Relaxed structures: ThAl3

In ThAl3, a fraction x of the Th atoms was replaced by Lu. Every composition used one cell of 8 atoms with 2 of these sites, and the atoms and the lattice relaxed.

ThAl3 (P63/mmc), relaxed in LDA (VASP):
{"group": "P6_3/mmc", "cell": {"a": 6.438, "c": 4.559}, "sites": [["Al", "6h", 0.1417, 0.2833, 0.75], ["Th", "2c", "1/3", "2/3", 0.25]]}

LuThAl6 (P-6m2), relaxed in PBEsol (our DFT code):
{"group": "P-6m2", "cell": {"a": 6.298, "c": 4.577}, "sites": [["Al", "3j", 0.5235, 0.0469, 0], ["Al", "3k", 0.3683, 0.1842, 0.5], ["Lu", "1a", 0, 0, 0], ["Th", "1d", "1/3", "2/3", 0.5]]}

LuThAl6 (P-6m2), relaxed in LDA (VASP):
{"group": "P-6m2", "cell": {"a": 6.261, "c": 4.544}, "sites": [["Al", "3j", 0.5237, 0.0474, 0], ["Al", "3k", 0.3676, 0.1838, 0.5], ["Lu", "1a", 0, 0, 0], ["Th", "1d", "1/3", "2/3", 0.5]]}

LuThAl6 (P-6m2), relaxed in r2SCAN+SOC (our DFT code):
{"group": "P-6m2", "cell": {"a": 6.36, "c": 4.561}, "sites": [["Al", "3j", 0.5256, 0.0513, 0], ["Al", "3k", 0.3736, 0.1868, 0.5], ["Lu", "1a", 0, 0, 0], ["Th", "1d", "1/3", "2/3", 0.5]]}

LuAl3 (P63/mmc), relaxed in r2SCAN+SOC (our DFT code):
{"group": "P6_3/mmc", "cell": {"a": 6.098, "c": 4.551}, "sites": [["Al", "6h", 0.1505, 0.3011, 0.75], ["Lu", "2c", "1/3", "2/3", 0.25]]}
